Computed properties of CaYCu2Ga (Imm2)

CaYCu2Ga was built from CaYIr2Ga (Imm2) by replacing Ir by Cu.

Method
The geometry is from r2SCAN (our DFT code, 500 eV cutoff) under symmetry constraints. Values from the hybrid HISS (our DFT code), PBEsol (our DFT code) and the machine-learned potential MACE-MPA-0 follow a separate relaxation.

Computing times, on virtual CPUs of a shared AMD EPYC server
Method | k-points | One run
r2SCAN (our DFT code) | 10×10×10 | 2.1 min on 1 CPU
PBEsol (our DFT code) | 10×10×10 | 76 s on 1 CPU
r2SCAN-L (VASP) | 10×10×10 | not given
r2SCAN (our DFT code, second run) | 10×10×10 | 75 s on 1 CPU
HISS (our DFT code) | 8×8×8 | 96 s on 6 CPUs
MACE-MPA-0 | n/a | under 1 s on 1 CPU
One run is the wall time to compute the 5-atom cell from scratch, at fixed geometry with those k-points, plus any analysis of its bands, orbitals and charges, which differs between methods.

HISS tends to make a metal's bands too wide and its moments too large, so a GGA is often nearer to measurement. HISS is a doubly range-separated hybrid on PBE, with exact exchange only at middle range. The density of states is a broadened average over interpolated bands, and can be 20% or more from the value at the Fermi level itself.

Structure
The crystal is orthorhombic (Imm2). Its primitive cell in POSCAR format:
CaYCu2Ga
1.0
-2.1474 2.6503 4.3492
2.1474 -2.6503 4.3492
2.1474 2.6503 -4.3492
Ca Ga Y Cu
1 1 1 2
Direct
0.9938 0.9938 0
0.2956 0.7956 0.5
0.5996 0.5996 0
0.5531 0.2918 0.2613
0.0305 0.2918 0.7387

Stability
At 0 K, PBEsol finds no imaginary vibration at the zone centre.

Properties
Formation energy (eV/atom): r2SCAN gives −0.359, PBEsol gives −0.338, MACE-MPA-0 gives −0.321
Volume per atom (Å³): r2SCAN gives 19.80, HISS gives 20.30, PBEsol gives 19.30, MACE-MPA-0 gives 20.36
Bulk modulus (GPa): r2SCAN gives 71, PBEsol gives 73, MACE-MPA-0 gives 57
Density of states at E_F (states/eV per atom): r2SCAN gives 0.43, HISS gives 0.28, PBEsol gives 0.50
Shear modulus (GPa): r2SCAN gives 33, PBEsol gives 33, MACE-MPA-0 gives 21
Debye temperature from elasticity (K): r2SCAN gives 302, PBEsol gives 301, MACE-MPA-0 gives 243
Highest phonon at Γ (cm⁻¹): PBEsol gives 210, MACE-MPA-0 gives 183

It has no band gap in r2SCAN. It has none in HISS either.